Relaxed structures: TiMo3S6Se2

One point defect at a time was put into TiMo3S6Se2: Mo-on-Ti antisite; Se vacancy. The perfect cell has 48 atoms. Its lattice was held, and the atoms relaxed.

A neutral Mo-on-Ti antisite in TiMo3S6Se2 (Pmm2), 48-atom cell, relaxed in r2SCAN+D3(BJ):
{"group": "Amm2", "cell": {"a": 12.338, "b": 12.925, "c": 11.278}, "sites": [["Mo", "2a", 0, 0, 0.3298], ["Mo", "2b", 0.5, 0, 0.1642], ["Mo", "2b", 0.5, 0, 0.6643], ["Mo", "4d", 0, 0.1219, 0.0878], ["Mo", "4d", 0, 0.1237, 0.5771], ["Mo", "4e", 0.5, 0.1249, 0.9204], ["Mo", "4e", 0.5, 0.1251, 0.4205], ["Mo", "4e", 0.5, 0.25, 0.6642], ["S", "4c", 0.1219, 0, 0.6655], ["S", "4c", 0.1263, 0, 0.1672], ["S", "8f", 0.1219, 0.2473, 0.6631], ["S", "8f", 0.1223, 0.126, 0.9192], ["S", "8f", 0.1245, 0.1235, 0.4143], ["S", "8f", 0.3755, 0.125, 0.584], ["S", "8f", 0.3756, 0.125, 0.084], ["Se", "4c", 0.365, 0, 0.8335], ["Se", "4c", 0.3654, 0, 0.3337], ["Se", "8f", 0.3652, 0.2499, 0.8334], ["Ti", "2a", 0, 0, 0.8399], ["Ti", "4d", 0, 0.2471, 0.3351]]}

A neutral Mo-on-Ti antisite in TiMo3S6Se2 (Pmm2), 48-atom cell, relaxed in rVV10:
{"group": "Amm2", "cell": {"a": 12.41, "b": 13.117, "c": 11.452}, "sites": [["Mo", "2a", 0, 0, 0.3297], ["Mo", "2b", 0.5, 0, 0.1641], ["Mo", "2b", 0.5, 0, 0.6643], ["Mo", "4d", 0, 0.1225, 0.0875], ["Mo", "4d", 0, 0.1238, 0.5773], ["Mo", "4e", 0.5, 0.1249, 0.9206], ["Mo", "4e", 0.5, 0.1251, 0.4208], ["Mo", "4e", 0.5, 0.25, 0.6642], ["S", "4c", 0.1228, 0, 0.6655], ["S", "4c", 0.1271, 0, 0.167], ["S", "8f", 0.123, 0.2474, 0.6635], ["S", "8f", 0.123, 0.1258, 0.9188], ["S", "8f", 0.1253, 0.1237, 0.4142], ["S", "8f", 0.3745, 0.125, 0.5841], ["S", "8f", 0.3745, 0.125, 0.084], ["Se", "4c", 0.3633, 0, 0.8336], ["Se", "4c", 0.3637, 0, 0.3337], ["Se", "8f", 0.3635, 0.2499, 0.8335], ["Ti", "2a", 0, 0, 0.8393], ["Ti", "4d", 0, 0.2474, 0.335]]}

A neutral Se vacancy in TiMo3S6Se2 (Pmm2), 48-atom cell, relaxed in r2SCAN+D3(BJ):
47
Lattice="-6.4625 0 5.6388 6.4625 0 5.6388 0 12.3375 0" pbc="T T T"
S 0 1.521 1.861
Mo 0 6.181 1.907
S 0 10.842 1.858
Se 0 7.876 3.749
Ti -3.229 0.008 3.829
Ti 0 0.017 3.827
Ti 3.229 0.008 3.829
Se -3.137 4.496 3.757
Se 3.137 4.496 3.757
Se -3.222 7.813 3.775
Se 3.222 7.813 3.775
S -4.846 1.551 4.697
S -1.613 1.552 4.696
S 1.613 1.552 4.696
S 4.846 1.551 4.697
Mo -4.841 6.123 4.745
Mo 4.841 6.123 4.745
Mo -1.554 6.189 4.709
Mo 1.554 6.189 4.709
S -4.847 10.809 4.696
S -1.615 10.808 4.697
S 1.615 10.808 4.697
S 4.847 10.809 4.696
Mo -4.848 0.012 6.55
Mo -1.616 0.009 6.548
Mo 1.616 0.009 6.548
Mo 4.848 0.012 6.55
S -1.589 4.638 6.528
S 1.589 4.638 6.528
S -4.882 4.62 6.642
S 4.882 4.62 6.642
S -4.873 7.683 6.578
S -1.635 7.695 6.561
S 1.635 7.695 6.561
S 4.873 7.683 6.578
S -3.23 1.519 7.496
S 0 1.518 7.495
S 3.23 1.519 7.496
Mo -3.256 6.151 7.493
Mo 0 6.161 7.461
Mo 3.256 6.151 7.493
S -3.232 10.841 7.5
S 0 10.84 7.5
S 3.232 10.841 7.5
Se 0 4.482 9.371
Se 0 7.788 9.404
Ti 0 0.009 9.467

A neutral Se vacancy in TiMo3S6Se2 (Pmm2), 48-atom cell, relaxed in rVV10:
47
Lattice="-6.5584 0 5.7259 6.5584 0 5.7259 0 12.4096 0" pbc="T T T"
S 0 1.551 1.885
Mo 0 6.219 1.937
S 0 10.888 1.884
Se -3.18 4.499 3.821
Se 3.18 4.499 3.821
Se -3.27 7.881 3.837
Se 0 7.942 3.811
Se 3.27 7.881 3.837
Ti -3.275 0.006 3.858
Ti 0 0.027 3.855
Ti 3.275 0.006 3.858
S -4.917 1.555 4.766
S -1.638 1.561 4.767
S 1.638 1.561 4.767
S 4.917 1.555 4.766
Mo -4.912 6.158 4.823
Mo -1.578 6.227 4.789
Mo 1.578 6.227 4.789
Mo 4.912 6.158 4.823
S -4.918 10.872 4.767
S -1.637 10.874 4.766
S 1.637 10.874 4.766
S 4.918 10.872 4.767
S -1.614 4.652 6.632
S 1.614 4.652 6.632
Mo -4.921 0.01 6.667
Mo -1.641 0.007 6.663
Mo 1.641 0.007 6.663
Mo 4.921 0.01 6.667
S -4.957 4.633 6.749
S 4.957 4.633 6.749
S -4.944 7.741 6.682
S 4.944 7.741 6.682
S -1.661 7.754 6.669
S 1.661 7.754 6.669
S -3.278 1.544 7.609
S 0 1.543 7.608
S 3.278 1.544 7.609
Mo -3.305 6.186 7.613
Mo 0 6.197 7.578
Mo 3.305 6.186 7.613
S -3.28 10.884 7.612
S 0 10.883 7.612
S 3.28 10.884 7.612
Se 0 4.486 9.52
Ti 0 0.005 9.583
Se 0 7.855 9.552
